Relaxed structures: CuNiP

In CuNiP, every Cu atom was replaced by Rh or Ag. Each began in the structure of CuNiP, and the atoms and the lattice relaxed within its symmetry.

CuNiP (F-43m), relaxed in LDA (ABINIT):
{"group": "F-43m", "cell": {"a": 5.237}, "sites": [["Cu", "4b", 0, 0, 0.5], ["Ni", "4a", 0, 0, 0], ["P", "4c", 0.25, 0.25, 0.25]]}

CuNiP (F-43m), relaxed in OFR2 (VASP):
{"group": "F-43m", "cell": {"a": 5.304}, "sites": [["Cu", "4b", 0, 0, 0.5], ["Ni", "4a", 0, 0, 0], ["P", "4c", 0.25, 0.25, 0.25]]}

RhNiP (F-43m), relaxed in PBEsol (Quantum ESPRESSO):
{"group": "F-43m", "cell": {"a": 5.347}, "sites": [["Ni", "4a", 0, 0, 0], ["P", "4c", 0.25, 0.25, 0.25], ["Rh", "4b", 0, 0, 0.5]]}

RhNiP (F-43m), relaxed in LDA (ABINIT):
{"group": "F-43m", "cell": {"a": 5.306}, "sites": [["Ni", "4a", 0, 0, 0], ["P", "4c", 0.25, 0.25, 0.25], ["Rh", "4b", 0, 0, 0.5]]}

RhNiP (F-43m), relaxed in OFR2 (VASP):
{"group": "F-43m", "cell": {"a": 5.356}, "sites": [["Ni", "4a", 0, 0, 0], ["P", "4c", 0.25, 0.25, 0.25], ["Rh", "4b", 0, 0, 0.5]]}

RhNiP (F-43m), relaxed in WC (SIESTA):
{"group": "F-43m", "cell": {"a": 5.37}, "sites": [["Ni", "4a", 0, 0, 0], ["P", "4c", 0.25, 0.25, 0.25], ["Rh", "4b", 0, 0, 0.5]]}

AgNiP (F-43m), unstable to distortion according to a learned potential, relaxed in PBEsol (Quantum ESPRESSO):
{"group": "F-43m", "cell": {"a": 5.596}, "sites": [["Ag", "4b", 0, 0, 0.5], ["Ni", "4a", 0, 0, 0], ["P", "4c", 0.25, 0.25, 0.25]]}

AgNiP (F-43m), unstable to distortion according to a learned potential, relaxed in LDA (ABINIT):
{"group": "F-43m", "cell": {"a": 5.541}, "sites": [["Ag", "4b", 0, 0, 0.5], ["Ni", "4a", 0, 0, 0], ["P", "4c", 0.25, 0.25, 0.25]]}

AgNiP (F-43m), unstable to distortion according to a learned potential, relaxed in OFR2 (VASP):
{"group": "F-43m", "cell": {"a": 5.62}, "sites": [["Ag", "4b", 0, 0, 0.5], ["Ni", "4a", 0, 0, 0], ["P", "4c", 0.25, 0.25, 0.25]]}

RhNiP (F-43m), held on the lattice of CuNiP, spin-polarized, relaxed in r2SCAN (VASP):
{"group": "F-43m", "cell": {"a": 5.316}, "sites": [["Ni", "4a", 0, 0, 0], ["P", "4c", 0.25, 0.25, 0.25], ["Rh", "4b", 0, 0, 0.5]]}

RhNiP (F-43m), held on the lattice of CuNiP, spin-polarized, relaxed in PBEsol (Quantum ESPRESSO):
{"group": "F-43m", "cell": {"a": 5.288}, "sites": [["Ni", "4a", 0, 0, 0], ["P", "4c", 0.25, 0.25, 0.25], ["Rh", "4b", 0, 0, 0.5]]}

RhNiP (F-43m), held on the lattice of CuNiP, spin-polarized, relaxed in LDA (ABINIT):
{"group": "F-43m", "cell": {"a": 5.238}, "sites": [["Ni", "4a", 0, 0, 0], ["P", "4c", 0.25, 0.25, 0.25], ["Rh", "4b", 0, 0, 0.5]]}

RhNiP (F-43m), held on the lattice of CuNiP, spin-polarized, relaxed in OFR2 (VASP):
{"group": "F-43m", "cell": {"a": 5.304}, "sites": [["Ni", "4a", 0, 0, 0], ["P", "4c", 0.25, 0.25, 0.25], ["Rh", "4b", 0, 0, 0.5]]}

RhNiP (F-43m), held on the lattice of CuNiP, spin-polarized, relaxed in WC (SIESTA):
{"group": "F-43m", "cell": {"a": 5.304}, "sites": [["Ni", "4a", 0, 0, 0], ["P", "4c", 0.25, 0.25, 0.25], ["Rh", "4b", 0, 0, 0.5]]}
